Relaxed structures: InAlBi2

In InAlBi2, one In atom in 8 was replaced by Zn, Ge or Sn. All runs used one cell of 32 atoms, in which the atoms and the lattice relaxed.

InAlBi2 (I-42d), relaxed in PBEsol:
{"group": "I-42d", "cell": {"a": 6.558, "c": 12.948}, "sites": [["Al", "4b", 0, 0, 0.5], ["Bi", "8d", 0.23, 0.75, 0.625], ["In", "4a", 0, 0, 0]]}

Zn substituting for In in InAlBi2 (I-42d), 1 in 8, relaxed in r2SCAN:
{"group": "I-4", "cell": {"a": 9.218, "c": 26.153}, "sites": [["Al", "4e", 0, 0, 0.2519], ["Al", "4f", 0, 0.5, 0.0007], ["Al", "8g", 0.2454, 0.2503, 0.6262], ["Bi", "8g", 0.0096, 0.7392, 0.9372], ["Bi", "8g", 0.0096, 0.7408, 0.4364], ["Bi", "8g", 0.01, 0.2381, 0.1874], ["Bi", "8g", 0.012, 0.2535, 0.6919], ["In", "2a", 0, 0, 0], ["In", "2b", 0, 0, 0.5], ["In", "2c", 0, 0.5, 0.25], ["In", "8g", 0.2436, 0.7498, 0.627], ["Zn", "2d", 0, 0.5, 0.75]]}

Zn substituting for In in InAlBi2 (I-42d), 1 in 8, relaxed in PBEsol:
{"group": "I-4", "cell": {"a": 9.181, "c": 26.03}, "sites": [["Al", "4e", 0, 0, 0.2521], ["Al", "4f", 0, 0.5, 0.0007], ["Al", "8g", 0.2452, 0.2502, 0.6262], ["Bi", "8g", 0.0091, 0.7411, 0.4364], ["Bi", "8g", 0.0091, 0.7396, 0.9371], ["Bi", "8g", 0.0098, 0.2382, 0.1874], ["Bi", "8g", 0.0118, 0.2544, 0.6922], ["In", "2a", 0, 0, 0], ["In", "2b", 0, 0, 0.5], ["In", "2c", 0, 0.5, 0.25], ["In", "8g", 0.2435, 0.7499, 0.6271], ["Zn", "2d", 0, 0.5, 0.75]]}

Ge substituting for In in InAlBi2 (I-42d), 1 in 8, relaxed in r2SCAN:
{"group": "I-4", "cell": {"a": 9.289, "c": 26.027}, "sites": [["Al", "4e", 0, 0, 0.2487], ["Al", "4f", 0, 0.5, 0.002], ["Al", "8g", 0.2477, 0.7478, 0.8743], ["Bi", "8g", 0.0089, 0.2448, 0.6898], ["Bi", "8g", 0.0103, 0.7423, 0.4362], ["Bi", "8g", 0.0107, 0.2402, 0.1871], ["Bi", "8g", 0.0111, 0.738, 0.9383], ["Ge", "2d", 0, 0.5, 0.75], ["In", "2a", 0, 0, 0], ["In", "2b", 0, 0, 0.5], ["In", "2c", 0, 0.5, 0.25], ["In", "8g", 0.247, 0.2507, 0.8748]]}

Ge substituting for In in InAlBi2 (I-42d), 1 in 8, relaxed in PBEsol:
{"group": "I-4", "cell": {"a": 9.256, "c": 25.887}, "sites": [["Al", "4e", 0, 0, 0.2487], ["Al", "4f", 0, 0.5, 0.0026], ["Al", "8g", 0.2472, 0.7475, 0.8742], ["Bi", "8g", 0.0083, 0.2456, 0.6899], ["Bi", "8g", 0.01, 0.7433, 0.4358], ["Bi", "8g", 0.0103, 0.2406, 0.1871], ["Bi", "8g", 0.0111, 0.7379, 0.9386], ["Ge", "2d", 0, 0.5, 0.75], ["In", "2a", 0, 0, 0], ["In", "2b", 0, 0, 0.5], ["In", "2c", 0, 0.5, 0.25], ["In", "8g", 0.2462, 0.2507, 0.8749]]}

Sn substituting for In in InAlBi2 (I-42d), 1 in 8, relaxed in r2SCAN:
{"group": "I-4", "cell": {"a": 9.33, "c": 26.119}, "sites": [["Al", "4e", 0, 0, 0.2484], ["Al", "4f", 0, 0.5, 0.0008], ["Al", "8g", 0.249, 0.7508, 0.8752], ["Bi", "8g", 0.0087, 0.2356, 0.6866], ["Bi", "8g", 0.0107, 0.7407, 0.4373], ["Bi", "8g", 0.0108, 0.2406, 0.1873], ["Bi", "8g", 0.0113, 0.7388, 0.9381], ["In", "2a", 0, 0, 0], ["In", "2b", 0, 0, 0.5], ["In", "2c", 0, 0.5, 0.25], ["In", "8g", 0.2473, 0.7517, 0.124], ["Sn", "2d", 0, 0.5, 0.75]]}

Sn substituting for In in InAlBi2 (I-42d), 1 in 8, relaxed in PBEsol:
{"group": "I-4", "cell": {"a": 9.296, "c": 25.978}, "sites": [["Al", "4e", 0, 0, 0.2482], ["Al", "4f", 0, 0.5, 0.0014], ["Al", "8g", 0.2484, 0.7506, 0.8752], ["Bi", "8g", 0.0082, 0.236, 0.6866], ["Bi", "8g", 0.0104, 0.2411, 0.1873], ["Bi", "8g", 0.0104, 0.7416, 0.437], ["Bi", "8g", 0.0111, 0.7387, 0.9384], ["In", "2a", 0, 0, 0], ["In", "2b", 0, 0, 0.5], ["In", "2c", 0, 0.5, 0.25], ["In", "8g", 0.2473, 0.7524, 0.124], ["Sn", "2d", 0, 0.5, 0.75]]}
